Hf2CoIn (P4/mmm)

This crystal was modelled from Hf2FeIn (P4/mmm) by replacing Fe by Co.

Structure relaxed by r2SCAN in our DFT code. Also run on that structure: WC (GPAW). Relaxed separately: PBEsol (our DFT code) and the machine-learned potential PET-OMat-S.

Computing times, on virtual CPUs of a shared AMD EPYC server
Method | k-points | One run
r2SCAN (our DFT code) | 12×12×5 | 71 s on 1 CPU
PBEsol (our DFT code) | 12×12×5 | 46 s on 1 CPU
WC (GPAW) | 12×12×5 | not given
r2SCAN+SOC (VASP) | 12×12×5 | not given
SCAN (VASP) | 12×12×5 | not given
RPA@PBEsol (VASP) | n/a | not given
PET-OMat-S | n/a | 1 s on 1 CPU
PBEsol+DMFT (w2dynamics) | 16×16×6 | not given
One run is the wall time to compute the 4-atom cell from scratch, at fixed geometry with those k-points, plus any analysis of its bands, orbitals and charges, which differs between methods. The RPA's time for a cell covers about twenty starts of its program, on the primitive cell and several k-meshes, which count as one run. DMFT's k-points and times are for primitive cells, which can have fewer atoms, and one run covers its bands and all the iterations of its loop.

r2SCAN: This metal's shear constants change too much with the k-mesh or smearing to give. r2SCAN tends to overstate a metal's moments. The density of states is a broadened average over interpolated bands, and can be 20% or more from the value at the Fermi level itself. Bulk Hf2CoIn was computed with parallel spins. At its relaxed geometry under PBEsol, the lower of two antiparallel starts ends within 15 meV per magnetic atom, so the true order is left open. That test may not hold for r2SCAN, which finds much larger moments.

Property | r2SCAN | PBEsol | PET-OMat-S | WC
Formation energy (eV/atom) | −0.272 | −0.267 | −0.247 | n/a
Spin moment per atom (μB) | 0.34 | 0.21 | n/a | 0.24
Volume per atom (Å³) | 18.71 | 18.05 | 18.77 | n/a
Bulk modulus (GPa) | 118 | 124 | 110 | n/a
Density of states at E_F (states/eV per atom) | 0.64 | 1.02 | n/a | 1.03
Shear modulus (GPa) | n/a | 31 | 28 | n/a

It has no band gap in r2SCAN, and the states at the Fermi level are mainly Hf d. Local-orbital LDA in the program SIESTA disagrees on the spin moment per atom, giving 0.04 μB. The hybrid HSE06 in our DFT code has no result, as it relaxes the crystal to another structure. The hybrid HSE12 in our DFT code has no result, as it relaxes the crystal to another structure. Dynamical mean-field theory (PBEsol+DMFT in w2dynamics; U = 7.3 eV and J = 0.88 eV on Co d) describes the paramagnet at 600 K. Such results depend on U and J. The paramagnet is a Fermi liquid. It has a mass enhancement of 1.4 and no large unscreened d moment.

At 0 K, PBEsol finds no imaginary vibration at the zone centre. The RPA's numerical error is about 5 meV per atom in a crystal with a clear gap and 15 in one without (40 in a magnetic metal), or at times three times that, so it doesn't resolve smaller differences. Its formation energies count from magnetic elements whose own energies can be 0.1 to 0.2 eV per atom off. In RPA@PBEsol (VASP), at the r2SCAN geometry and so with some strain energy, this crystal's formation energy from the elements is −0.213 eV/atom.

Tetragonal, P4/mmm (No. 123), with a = 3.112 Å, c = 7.728 Å
Co 1c (1/2, 1/2, 0)
In 1d (1/2, 1/2, 1/2)
Hf 2g (0, 0, 0.210)